Relaxed structures: RhPd5

Films of RhPd5 with (010) faces were cut to different thicknesses. Each has the bulk's composition, and bare surfaces. The in-plane lattice was held at the bulk's, and all atoms relaxed.

The (010) surface of RhPd5 (Cmmm), 5.8 Å film, relaxed in r2SCAN:
6
Lattice="3.8806 0 0 0 3.8917 0 0 0 16.8409" pbc="T T F"
Pd 0 0 6.524
Pd 1.94 1.946 6.525
Pd 1.94 0 8.42
Rh 0 1.946 8.42
Pd 0 0 10.317
Pd 1.94 1.946 10.316

The (010) surface of RhPd5 (Cmmm), 5.8 Å film, relaxed in PBEsol:
6
Lattice="3.8528 0 0 0 3.863 0 0 0 16.8409" pbc="T T F"
Pd 0 0 6.542
Pd 1.926 1.931 6.542
Pd 1.926 0 8.42
Rh 0 1.931 8.42
Pd 0 0 10.299
Pd 1.926 1.931 10.298

The (010) surface of RhPd5 (Cmmm), 5.8 Å film, relaxed in r2SCAN+D3(BJ)-ATM:
6
Lattice="3.8711 0 0 0 3.883 0 0 0 16.8409" pbc="T T F"
Pd 0 0 6.525
Pd 1.936 1.942 6.526
Pd 1.936 0 8.42
Rh 0 1.942 8.42
Pd 0 0 10.316
Pd 1.936 1.942 10.315

The (010) surface of RhPd5 (Cmmm), 17.4 Å film, relaxed in r2SCAN:
18
Lattice="3.8806 0 0 0 3.8917 0 0 0 28.4306" pbc="T T F"
Pd 0 0 6.482
Pd 1.94 1.946 6.49
Pd 1.94 0 8.386
Rh 0 1.946 8.384
Pd 0 0 10.31
Pd 1.94 1.946 10.299
Pd 1.94 0 12.299
Pd 0 1.946 12.278
Rh 0 0 14.215
Pd 1.94 1.946 14.215
Pd 1.94 0 16.132
Pd 0 1.946 16.153
Pd 0 0 18.121
Pd 1.94 1.946 18.132
Pd 1.94 0 20.044
Rh 0 1.946 20.047
Pd 0 0 21.949
Pd 1.94 1.946 21.941

The (010) surface of RhPd5 (Cmmm), 17.4 Å film, relaxed in PBEsol:
18
Lattice="3.8528 0 0 0 3.863 0 0 0 28.4306" pbc="T T F"
Pd 0 0 6.545
Pd 1.926 1.931 6.552
Pd 1.926 0 8.43
Rh 0 1.931 8.426
Pd 0 0 10.34
Pd 1.926 1.931 10.332
Pd 1.926 0 12.31
Pd 0 1.931 12.292
Rh 0 0 14.215
Pd 1.926 1.931 14.215
Pd 1.926 0 16.12
Pd 0 1.931 16.138
Pd 0 0 18.09
Pd 1.926 1.931 18.099
Pd 1.926 0 20.001
Rh 0 1.931 20.005
Pd 0 0 21.886
Pd 1.926 1.931 21.879

The (010) surface of RhPd5 (Cmmm), 17.4 Å film, relaxed in r2SCAN+D3(BJ)-ATM:
18
Lattice="3.8711 0 0 0 3.883 0 0 0 28.4306" pbc="T T F"
Pd 0 0 6.5
Pd 1.936 1.942 6.507
Pd 1.936 0 8.403
Rh 0 1.942 8.401
Pd 0 0 10.322
Pd 1.936 1.942 10.312
Pd 1.936 0 12.303
Pd 0 1.942 12.284
Rh 0 0 14.215
Pd 1.936 1.942 14.215
Pd 1.936 0 16.128
Pd 0 1.942 16.147
Pd 0 0 18.109
Pd 1.936 1.942 18.119
Pd 1.936 0 20.027
Rh 0 1.942 20.029
Pd 0 0 21.93
Pd 1.936 1.942 21.923
